Relaxed structures: CuGaS2

The amount of Au in CuGaS2 was varied, by putting it in place of one Ga atom in cells of 32 and 16 atoms. In each cell the atoms and the lattice relaxed.

CuGaS2 (I-42d), relaxed in vdW-DF3-opt1 (Quantum ESPRESSO):
{"group": "I-42d", "cell": {"a": 5.297, "c": 10.508}, "sites": [["Cu", "4a", 0, 0, 0], ["Ga", "4b", 0, 0, 0.5], ["S", "8d", 0.2459, 0.75, 0.125]]}

CuGaS2 (I-42d), relaxed in r2SCAN+D3(BJ) (our DFT code):
{"group": "I-42d", "cell": {"a": 5.29, "c": 10.461}, "sites": [["Cu", "4a", 0, 0, 0], ["Ga", "4b", 0, 0, 0.5], ["S", "8d", 0.2494, 0.75, 0.125]]}

CuGaS2 (I-42d), relaxed in r2SCAN0 (our DFT code):
{"group": "I-42d", "cell": {"a": 5.338, "c": 10.467}, "sites": [["Cu", "4a", 0, 0, 0], ["Ga", "4b", 0, 0, 0.5], ["S", "8d", 0.2438, 0.75, 0.625]]}

Au substituting for Ga in CuGaS2 (I-42d), 12.5% Au, spin-polarized, relaxed in r2SCAN (our DFT code):
{"group": "I-4", "cell": {"a": 7.513, "c": 21.269}, "sites": [["Au", "2a", 0, 0, 0], ["Cu", "4e", 0, 0, 0.2461], ["Cu", "4f", 0, 0.5, 0.5034], ["Cu", "8g", 0.2452, 0.7517, 0.6269], ["Ga", "2b", 0, 0, 0.5], ["Ga", "2c", 0, 0.5, 0.25], ["Ga", "2d", 0, 0.5, 0.75], ["Ga", "8g", 0.2449, 0.2529, 0.625], ["S", "8g", 0.0003, 0.2446, 0.6905], ["S", "8g", 0.0008, 0.7495, 0.4377], ["S", "8g", 0.0008, 0.2527, 0.1862], ["S", "8g", 0.0044, 0.2622, 0.933]]}

Au substituting for Ga in CuGaS2 (I-42d), 12.5% Au, spin-polarized, relaxed in PBEsol (our DFT code):
{"group": "I-4", "cell": {"a": 7.458, "c": 21.173}, "sites": [["Au", "2a", 0, 0, 0], ["Cu", "4e", 0, 0, 0.2462], ["Cu", "4f", 0, 0.5, 0.5025], ["Cu", "8g", 0.2449, 0.7529, 0.6267], ["Ga", "2b", 0, 0, 0.5], ["Ga", "2c", 0, 0.5, 0.25], ["Ga", "2d", 0, 0.5, 0.75], ["Ga", "8g", 0.2454, 0.2537, 0.6247], ["S", "8g", 0.0013, 0.2529, 0.4377], ["S", "8g", 0.0015, 0.7574, 0.6902], ["S", "8g", 0.0018, 0.7497, 0.1861], ["S", "8g", 0.0072, 0.2626, 0.9338]]}

Au substituting for Ga in CuGaS2 (I-42d), 12.5% Au, spin-polarized, relaxed in r2SCAN+D3(BJ) (our DFT code):
{"group": "I-4", "cell": {"a": 7.469, "c": 21.171}, "sites": [["Au", "2a", 0, 0, 0], ["Cu", "4e", 0, 0, 0.2458], ["Cu", "4f", 0, 0.5, 0.503], ["Cu", "8g", 0.245, 0.7525, 0.627], ["Ga", "2b", 0, 0, 0.5], ["Ga", "2c", 0, 0.5, 0.25], ["Ga", "2d", 0, 0.5, 0.75], ["Ga", "8g", 0.2449, 0.2529, 0.6249], ["S", "8g", 0.0002, 0.2441, 0.6906], ["S", "8g", 0.0005, 0.2526, 0.1861], ["S", "8g", 0.0006, 0.7492, 0.4377], ["S", "8g", 0.005, 0.2625, 0.933]]}

Au substituting for Ga in CuGaS2 (I-42d), 25% Au, relaxed in r2SCAN (our DFT code):
16
Lattice="-2.6654 2.6456 -5.374 2.6654 -2.6456 -5.374 -5.3181 -5.2784 0" pbc="T T T"
Au -2.656 -5.282 -8.054
Cu -5.321 -2.636 -7.995
S -1.317 -1.329 -6.756
S -4.046 -3.883 -6.623
Cu -2.654 -2.622 -5.383
Ga -5.278 -0.04 -5.368
Ga -0.046 0.046 -5.368
Cu -2.671 2.628 -5.383
S -3.881 -1.279 -4.077
S -1.443 1.285 -4.077
S -3.995 -6.579 -4.041
S -1.317 -3.984 -4.041
Ga 0.003 -2.642 -2.71
Cu -2.662 0.003 -2.728
S -1.342 -1.31 -1.382
S -3.931 -4.035 -1.249

Au substituting for Ga in CuGaS2 (I-42d), 25% Au, relaxed in PBEsol (our DFT code):
16
Lattice="-2.6462 2.6287 -5.3416 2.6462 -2.6287 -5.3416 -5.2732 -5.2378 0" pbc="T T T"
Au -2.632 -5.243 -7.991
Cu -5.278 -2.614 -7.967
S -1.304 -1.337 -6.713
S -3.999 -3.83 -6.598
Ga -5.313 -5.185 -5.336
Cu -2.619 -2.596 -5.348
Ga -5.243 -0.043 -5.336
S -3.932 -6.53 -4.021
S -1.332 -3.955 -4.021
S -3.844 -1.28 -4.04
S -1.439 1.29 -4.04
Ga 0.005 -2.624 -2.694
Cu -2.641 0.005 -2.702
S -1.333 -1.282 -1.371
S -3.911 -4.027 -1.256
Cu -0.018 -0.023 -0.007

Au substituting for Ga in CuGaS2 (I-42d), 25% Au, relaxed in vdW-DF3-opt1 (Quantum ESPRESSO):
16
Lattice="-2.6555 2.6357 -5.3621 2.6555 -2.6357 -5.3621 -5.2914 -5.2517 0" pbc="T T T"
Au -2.641 -5.257 -8.024
Cu -5.296 -2.621 -7.998
S -1.309 -1.339 -6.74
S -4.019 -3.84 -6.617
Ga -5.336 -5.197 -5.356
Cu -2.624 -2.607 -5.37
Ga -5.257 -0.045 -5.356
S -3.85 -1.281 -4.06
S -1.451 1.291 -4.06
S -3.95 -6.545 -4.036
S -1.332 -3.968 -4.036
Ga 0.005 -2.631 -2.705
Cu -2.651 0.005 -2.709
S -1.337 -1.287 -1.378
S -3.919 -4.038 -1.255
Cu -0.021 -0.019 -0.008

Au substituting for Ga in CuGaS2 (I-42d), 25% Au, relaxed in r2SCAN+D3(BJ) (our DFT code):
16
Lattice="-2.6489 2.6317 -5.3466 2.6489 -2.6317 -5.3466 -5.2865 -5.2518 0" pbc="T T T"
Au -2.64 -5.255 -8.009
Cu -5.289 -2.623 -7.963
S -1.309 -1.324 -6.721
S -4.022 -3.858 -6.59
Cu -2.631 -2.609 -5.356
Ga -5.245 -0.041 -5.34
Ga -0.047 0.047 -5.34
S -3.854 -1.274 -4.055
S -1.438 1.28 -4.055
S -3.969 -6.545 -4.022
S -1.312 -3.965 -4.022
Ga 0.003 -2.629 -2.696
Cu -2.646 0.003 -2.708
S -1.335 -1.302 -1.375
S -3.908 -4.019 -1.244
Cu -0.012 -0.016 -0.01
